Relaxed structures: Pb2HfTiO6

In Pb2HfTiO6, every Ti atom was replaced by Zr or Sn. Each began in the structure of Pb2HfTiO6, and the atoms and the lattice relaxed within its symmetry.

Pb2HfSnO6 (P4/mmm), unstable to distortion according to a learned potential, relaxed in PBE (GPAW):
{"group": "P4/mmm", "cell": {"a": 4.156, "c": 8.232}, "sites": [["Hf", "1c", 0.5, 0.5, 0], ["O", "2e", 0, 0.5, 0.5], ["O", "2f", 0, 0.5, 0], ["O", "2h", 0.5, 0.5, 0.2528], ["Pb", "2g", 0, 0, 0.2536], ["Sn", "1d", 0.5, 0.5, 0.5]]}

Pb2HfZrO6 (P4/mmm), held on the lattice of Pb2HfTiO6, relaxed in PBE (GPAW):
{"group": "P4/mmm", "cell": {"a": 4.093, "c": 8.086}, "sites": [["Hf", "1c", 0.5, 0.5, 0], ["O", "2e", 0, 0.5, 0.5], ["O", "2f", 0, 0.5, 0], ["O", "2h", 0.5, 0.5, 0.2501], ["Pb", "2g", 0, 0, 0.2503], ["Zr", "1d", 0.5, 0.5, 0.5]]}
